Computed properties of Zr5Bi3Sb (P63/mcm)

This crystal was built from Zr5Bi3As (P63/mcm; itself made from Zr5Sb3P by substitution) by replacing As by Sb.

Method
The geometry is from PBE (VASP, 450 eV cutoff) under symmetry constraints. Values from the machine-learned potential MACE-MPA-0 and LAK (VASP) follow a separate relaxation.

Computing times, on virtual CPUs of a shared server
Method | k-points | One run
PBE (VASP) | 5×5×6 | 2.8 min on 12 CPUs
LAK (VASP) | 5×5×6 | 4.3 min on 16 CPUs
MACE-MPA-0 | n/a | under 1 s on 1 CPU
One run is the wall time to compute the 18-atom cell from scratch, at fixed geometry with those k-points, plus any analysis of its bands, orbitals and charges, which differs between methods.

The density of states is a broadened average over interpolated bands, and can be 20% or more from the value at the Fermi level itself.

Properties
Property | PBE | MACE-MPA-0 | LAK
Formation energy (eV/atom) | −0.429 | −0.439 | n/a
Volume per atom (Å³) | 23.64 | 23.36 | 24.56
Bulk modulus (GPa) | n/a | 99 | n/a
Density of states within 0.4 eV of E_F (states/eV per atom) | 0.65 | n/a | 0.61

It has no band gap in PBE, and the states at the Fermi level are mainly Zr d.

Stability
At 0 K, MACE-MPA-0 finds no imaginary vibration in a supercell of 36 atoms.

Structure
The crystal is hexagonal (P63/mcm). Its primitive cell in extended XYZ format, in Å:
18
Lattice="9.0046 0 0 -4.5023 7.7982 0 0 0 6.0598" pbc="T T T"
Sb 0 0 3.03
Sb 0 0 0
Zr 0 5.199 3.03
Zr 4.502 2.599 3.03
Zr 4.502 2.599 0
Zr 0 5.199 0
Zr 6.505 0 1.515
Zr -3.252 5.633 1.515
Zr 1.25 2.165 1.515
Zr 2.5 0 4.545
Zr -1.25 2.165 4.545
Zr 3.252 5.633 4.545
Bi 3.496 0 1.515
Bi -1.748 3.028 1.515
Bi 2.754 4.77 1.515
Bi 5.508 0 4.545
Bi -2.754 4.77 4.545
Bi 1.748 3.028 4.545